In5NP3As (R3m)

This crystal was derived from Ga5NP3As (R3m; itself made from GaP by substitution) by replacing Ga by In.

Structure relaxed by r2SCAN in our DFT code. Also run on that structure: the hybrid revM06 (VASP). Relaxed separately: PBEsol (our DFT code) and the machine-learned potential MACE-MPA-0.

Computing times, on virtual CPUs of a shared AMD EPYC server
Method | k-points | One run
r2SCAN (our DFT code) | 7×7×7 | 3 min on 1 CPU
r2SCAN (VASP) | 7×7×7 | not given
PBEsol (our DFT code) | 7×7×7 | 1.7 min on 1 CPU
LAK (VASP) | 7×7×7 | not given
MS0 (VASP) | 7×7×7 | not given
revM06 (VASP) | 4×4×4 | not given
HSE06 (our DFT code) | 4×4×4 | 1.7 min on 2 CPUs
MACE-MPA-0 | n/a | under 1 s on 1 CPU
One run is the wall time to compute the 10-atom cell from scratch, at fixed geometry with those k-points, plus any analysis of its bands, orbitals and charges, which differs between methods. Semilocal runs correct the energies, forces and stresses of HSE06 (our DFT code) for a coarse k-mesh, and a single run's time leaves them out.

The formation energy's elemental references include orthorhombic P. The hardness isn't simulated, but is estimated as 0.151 times the shear modulus, by Teter's empirical rule. In tests on known covalent crystals, that was typically within 20% of the measured hardness, and at times 50% off. It leaves out the hardening of real samples by alloying, dopants and other defects. revM06 is a global hybrid meta-GGA of the Minnesota family, with many parameters that were fitted to molecules. revM06 typically makes a semiconductor's gap 1.3 eV too wide.

The crystal is trigonal (R3m). Its primitive cell in POSCAR format:
In5NP3As
1.0
-2.0408 3.5348 0
2.0408 3.5348 0
-2.0408 -1.1783 -16.7351
N P In As
1 3 5 1
Direct
0.3488 0.3024 0.9536
0.9541 0.0917 0.1376
0.5521 0.8958 0.3437
0.1499 0.7003 0.5504
0.005 0.9899 0.9849
0.6029 0.7942 0.1913
0.2007 0.5987 0.398
0.7984 0.4032 0.6048
0.3919 0.2162 0.8242
0.7462 0.5076 0.7615

Property | r2SCAN | PBEsol | MACE-MPA-0 | revM06
Band gap (eV) | 0.00 | 0.00 | n/a | 0.69
Formation energy (eV/atom) | −0.195 | −0.045 | −0.081 | n/a
Volume per atom (Å³) | 24.14 | 23.84 | 24.91 | n/a
Bulk modulus (GPa) | n/a | 69 | 69 | n/a
Vickers hardness estimate (GPa) | n/a | 4.4 | 4.0 | n/a
Shear modulus (GPa) | n/a | 29 | 27 | n/a

It has no band gap in r2SCAN. It has none in HSE06 either.

At 0 K, r2SCAN finds no imaginary vibration at the zone centre.